Relaxed structures: HfTiO4

Hydrostatic pressure was applied to HfTiO4. The atoms and the lattice relaxed at each pressure.

HfTiO4 (Pmmn), unstable to distortion according to a learned potential, relaxed in optB88-vdW (SIESTA):
{"group": "Pmmn", "origin": 2, "cell": {"a": 3.483, "b": 3.521, "c": 10.404}, "sites": [["Hf", "2a", 0.25, 0.25, 0.8704], ["O", "2b", 0.25, 0.75, 0.0308], ["O", "2b", 0.25, 0.75, 0.2934], ["O", "2b", 0.25, 0.75, 0.537], ["O", "2b", 0.25, 0.75, 0.7749], ["Ti", "2a", 0.25, 0.25, 0.3784]]}

HfTiO4 (Pmmn), at 2 GPa, relaxed in PBEsol (VASP):
{"group": "Pmmn", "origin": 2, "cell": {"a": 3.441, "b": 3.476, "c": 10.165}, "sites": [["Hf", "2a", 0.25, 0.25, 0.8708], ["O", "2b", 0.25, 0.75, 0.0276], ["O", "2b", 0.25, 0.75, 0.2902], ["O", "2b", 0.25, 0.75, 0.5343], ["O", "2b", 0.25, 0.75, 0.7726], ["Ti", "2a", 0.25, 0.25, 0.3782]]}

HfTiO4 (Pmmn), at 2 GPa, relaxed in optB88-vdW (SIESTA):
{"group": "Pmmn", "origin": 2, "cell": {"a": 3.475, "b": 3.511, "c": 10.342}, "sites": [["Hf", "2a", 0.25, 0.25, 0.8704], ["O", "2b", 0.25, 0.75, 0.0298], ["O", "2b", 0.25, 0.75, 0.2925], ["O", "2b", 0.25, 0.75, 0.5358], ["O", "2b", 0.25, 0.75, 0.7738], ["Ti", "2a", 0.25, 0.25, 0.3786]]}

HfTiO4 (Pmmn), at 4 GPa, relaxed in PBEsol (VASP):
{"group": "Pmmn", "origin": 2, "cell": {"a": 3.434, "b": 3.466, "c": 10.115}, "sites": [["Hf", "2a", 0.25, 0.25, 0.8707], ["O", "2b", 0.25, 0.75, 0.0268], ["O", "2b", 0.25, 0.75, 0.2895], ["O", "2b", 0.25, 0.75, 0.5332], ["O", "2b", 0.25, 0.75, 0.7715], ["Ti", "2a", 0.25, 0.25, 0.3785]]}

HfTiO4 (Pmmn), at 4 GPa, relaxed in optB88-vdW (SIESTA):
{"group": "Pmmn", "origin": 2, "cell": {"a": 3.467, "b": 3.503, "c": 10.282}, "sites": [["Hf", "2a", 0.25, 0.25, 0.8702], ["O", "2b", 0.25, 0.75, 0.0288], ["O", "2b", 0.25, 0.75, 0.2916], ["O", "2b", 0.25, 0.75, 0.5346], ["O", "2b", 0.25, 0.75, 0.7727], ["Ti", "2a", 0.25, 0.25, 0.3786]]}

HfTiO4 (Pmmn), at 8 GPa, relaxed in PBEsol (VASP):
{"group": "Pmmn", "origin": 2, "cell": {"a": 3.42, "b": 3.45, "c": 10.02}, "sites": [["Hf", "2a", 0.25, 0.25, 0.8706], ["O", "2b", 0.25, 0.75, 0.0252], ["O", "2b", 0.25, 0.75, 0.288], ["O", "2b", 0.25, 0.75, 0.5312], ["O", "2b", 0.25, 0.75, 0.7696], ["Ti", "2a", 0.25, 0.25, 0.3788]]}

HfTiO4 (Pmmn), at 8 GPa, relaxed in optB88-vdW (SIESTA):
{"group": "Pmmn", "origin": 2, "cell": {"a": 3.453, "b": 3.484, "c": 10.182}, "sites": [["Hf", "2a", 0.25, 0.25, 0.8701], ["O", "2b", 0.25, 0.75, 0.0273], ["O", "2b", 0.25, 0.75, 0.2902], ["O", "2b", 0.25, 0.75, 0.5326], ["O", "2b", 0.25, 0.75, 0.7708], ["Ti", "2a", 0.25, 0.25, 0.379]]}
